Relaxed structures: PdCoO2

Biaxial strain was applied to PdCoO2 in the (0001) plane. Positive strain is tensile. Indices refer to the conventional cell of the ordered crystal (R-3m). The atoms and the rest of the lattice relaxed, so that the only stress is the imposed one.

PdCoO2 (R-3m), -1% biaxial strain in the (0001) plane, relaxed in LDA (VASP):
{"group": "R-3m", "cell": {"a": 2.759, "c": 17.593}, "sites": [["Co", "3b", 0, 0, 0.5], ["O", "6c", 0, 0, 0.1119], ["Pd", "3a", 0, 0, 0]]}

PdCoO2 (R-3m), +1% biaxial strain in the (0001) plane, relaxed in LDA (VASP):
{"group": "R-3m", "cell": {"a": 2.815, "c": 17.394}, "sites": [["Co", "3b", 0, 0, 0.5], ["O", "6c", 0, 0, 0.1129], ["Pd", "3a", 0, 0, 0]]}

PdCoO2 (R-3m), +2% biaxial strain in the (0001) plane, relaxed in LDA (VASP):
{"group": "R-3m", "cell": {"a": 2.843, "c": 17.296}, "sites": [["Co", "3b", 0, 0, 0.5], ["O", "6c", 0, 0, 0.1134], ["Pd", "3a", 0, 0, 0]]}

PdCoO2 (R-3m), +2% biaxial strain in the (0001) plane, relaxed in LAK (VASP):
{"group": "R-3m", "cell": {"a": 2.951, "c": 17.862}, "sites": [["Co", "3b", 0, 0, 0.5], ["O", "6c", 0, 0, 0.1137], ["Pd", "3a", 0, 0, 0]]}

PdCoO2 (R-3m), +2% biaxial strain in the (0001) plane, other dimensions held, relaxed in LDA (VASP):
{"group": "R-3m", "cell": {"a": 2.843, "c": 17.492}, "sites": [["Co", "3b", 0, 0, 0.5], ["O", "6c", 0, 0, 0.1132], ["Pd", "3a", 0, 0, 0]]}
